Relaxed structures: HfZrCSi

Films of HfZrCSi with (110) faces were cut to different thicknesses. Each has the bulk's composition, and bare surfaces. Indices refer to the conventional cell of the ordered crystal (P4/mmm). The in-plane lattice was held at the bulk's, and all atoms relaxed.

HfZrCSi (P4/mmm), relaxed in r2SCAN:
{"group": "P4/mmm", "cell": {"a": 3.558, "c": 5.077}, "sites": [["C", "1b", 0, 0, 0.5], ["Hf", "1a", 0, 0, 0], ["Si", "1c", 0.5, 0.5, 0], ["Zr", "1d", 0.5, 0.5, 0.5]]}

The (110) surface of HfZrCSi (P4/mmm), 5.0 Å film, relaxed in r2SCAN:
8
Lattice="5.0773 0 0 0 5.032 0 0 0 15.496" pbc="T T F"
Si 0 0 5.961
Hf 0 2.516 6.625
Zr 2.539 0 6.668
C 2.539 2.516 6.703
C 2.539 0 8.793
Zr 2.539 2.516 8.828
Hf 0 0 8.871
Si 0 2.516 9.535

The (110) surface of HfZrCSi (P4/mmm), 5.0 Å film, relaxed in PBEsol:
8
Lattice="5.0238 0 0 0 4.9915 0 0 0 15.496" pbc="T T F"
Si 0 0 5.952
Hf 0 2.496 6.647
Zr 2.512 0 6.674
C 2.512 2.496 6.695
Hf 0 0 8.849
C 2.512 0 8.801
Zr 2.512 2.496 8.822
Si 0 2.496 9.544

The (110) surface of HfZrCSi (P4/mmm), 7.5 Å film, relaxed in r2SCAN:
12
Lattice="5.0773 0 0 0 5.032 0 0 0 17.992" pbc="T T F"
Si 0 0 6.007
Hf 0 2.516 6.5
C 2.539 2.516 6.685
Zr 2.539 0 6.751
Hf 0 0 8.996
C 2.539 0 8.996
Si 0 2.516 8.996
Zr 2.539 2.516 8.996
Zr 2.539 0 11.241
C 2.539 2.516 11.307
Hf 0 2.516 11.492
Si 0 0 11.985

The (110) surface of HfZrCSi (P4/mmm), 7.5 Å film, relaxed in PBEsol:
12
Lattice="5.0238 0 0 0 4.9915 0 0 0 17.992" pbc="T T F"
Si 0 0 6.014
Hf 0 2.496 6.516
C 2.512 2.496 6.693
Zr 2.512 0 6.769
Hf 0 0 8.996
C 2.512 0 8.996
Si 0 2.496 8.996
Zr 2.512 2.496 8.996
Zr 2.512 0 11.223
C 2.512 2.496 11.299
Hf 0 2.496 11.476
Si 0 0 11.978

The (110) surface of HfZrCSi (P4/mmm), 10.0 Å film, relaxed in r2SCAN:
16
Lattice="5.0773 0 0 0 5.032 0 0 0 20.488" pbc="T T F"
Si 0 0 5.978
Hf 0 2.516 6.507
C 2.539 2.516 6.719
Zr 2.539 0 6.764
Hf 0 0 8.92
C 2.539 0 8.971
Si 0 2.516 9.036
Zr 2.539 2.516 9.002
Si 0 0 11.452
Zr 2.539 0 11.486
C 2.539 2.516 11.517
Hf 0 2.516 11.568
Zr 2.539 2.516 13.724
C 2.539 0 13.769
Hf 0 0 13.981
Si 0 2.516 14.51

The (110) surface of HfZrCSi (P4/mmm), 10.0 Å film, relaxed in PBEsol:
16
Lattice="5.0238 0 0 0 4.9915 0 0 0 20.488" pbc="T T F"
Si 0 0 6.001
Hf 0 2.496 6.548
C 2.512 2.496 6.735
Zr 2.512 0 6.794
Hf 0 0 8.919
C 2.512 0 9.001
Zr 2.512 2.496 9.032
Si 0 2.496 9.057
Si 0 0 11.431
Zr 2.512 0 11.456
C 2.512 2.496 11.487
Hf 0 2.496 11.569
Zr 2.512 2.496 13.694
C 2.512 0 13.753
Hf 0 0 13.94
Si 0 2.496 14.487

The (110) surface of HfZrCSi (P4/mmm), 12.5 Å film, relaxed in r2SCAN:
20
Lattice="5.0773 0 0 0 5.032 0 0 0 22.984" pbc="T T F"
Si 0 0 5.983
Hf 0 2.516 6.477
C 2.539 2.516 6.707
Zr 2.539 0 6.774
Hf 0 0 8.937
C 2.539 0 9.002
Si 0 2.516 8.973
Zr 2.539 2.516 9.035
Si 0 0 11.492
Zr 2.539 0 11.492
Hf 0 2.516 11.492
C 2.539 2.516 11.492
Zr 2.539 2.516 13.949
Hf 0 0 14.047
C 2.539 0 13.982
Si 0 2.516 14.011
Zr 2.539 0 16.209
C 2.539 2.516 16.277
Hf 0 2.516 16.507
Si 0 0 17.001

The (110) surface of HfZrCSi (P4/mmm), 12.5 Å film, relaxed in PBEsol:
20
Lattice="5.0238 0 0 0 4.9915 0 0 0 22.984" pbc="T T F"
Si 0 0 6.016
Hf 0 2.496 6.516
C 2.512 2.496 6.735
Zr 2.512 0 6.816
Hf 0 0 8.953
C 2.512 0 9.031
Si 0 2.496 8.994
Zr 2.512 2.496 9.067
Si 0 0 11.492
Zr 2.512 0 11.492
Hf 0 2.496 11.492
C 2.512 2.496 11.492
Zr 2.512 2.496 13.917
Hf 0 0 14.031
C 2.512 0 13.952
Si 0 2.496 13.99
Zr 2.512 0 16.168
C 2.512 2.496 16.249
Hf 0 2.496 16.468
Si 0 0 16.968
